TaNb2P3 (Fdd2)

TaNb2P3 was built from TaNb2P3 (Cc; itself made from NbP by substitution) by rearranging the Nb and Ta atoms into a pattern of space group Fdd2.

Structure relaxed by PBEsol in the program GPAW. Relaxed separately: the machine-learned potential PET-OMAD-S.

Computing times, on virtual CPUs of a shared server
Method | k-points | One run
PBEsol (GPAW) | 6×6×6 | 3.7 min on 6 CPUs
PET-OMAD-S | n/a | 1.7 s on 1 CPU
One run is the wall time to compute the 12-atom cell from scratch, at fixed geometry with those k-points, plus any analysis of its bands, orbitals and charges, which differs between methods.

The formation energy's elemental references include orthorhombic P.

Method | Formation energy (eV/atom) | Volume per atom (Å³) | Bulk modulus (GPa)
PBEsol | −1.089 | 15.53 | n/a
PET-OMAD-S | −1.079 | 15.53 | 185

It has no band gap in PBEsol. Local-orbital BLYP in the program SIESTA disagrees on the volume per atom, giving 16.76 Å³.

At 0 K, PET-OMAD-S finds no imaginary vibration in a supercell of 24 atoms.

The crystal is orthorhombic (Fdd2). Its primitive cell in extended XYZ format, in Å:
12
Lattice="2.3455 -7.0371 0 2.346 7.0369 0 -2.3456 0.0001 5.6437" pbc="T T T"
P 0.976 -2.933 0.935
P -0.198 2.933 3.756
P 0.974 1.761 0.935
P 2.147 0.586 3.757
P 3.321 -0.586 0.934
P -0.196 -1.758 3.757
Nb 3.319 1.759 0.004
Nb -0.2 0.587 2.826
Nb 2.15 -1.759 2.826
Nb 3.323 -2.931 0.004
Ta 0.975 -0.586 0.007
Ta 2.148 2.932 2.828

Ta has 6 P at 2.52 Å; Nb has 6 P at 2.51 to 2.52 Å.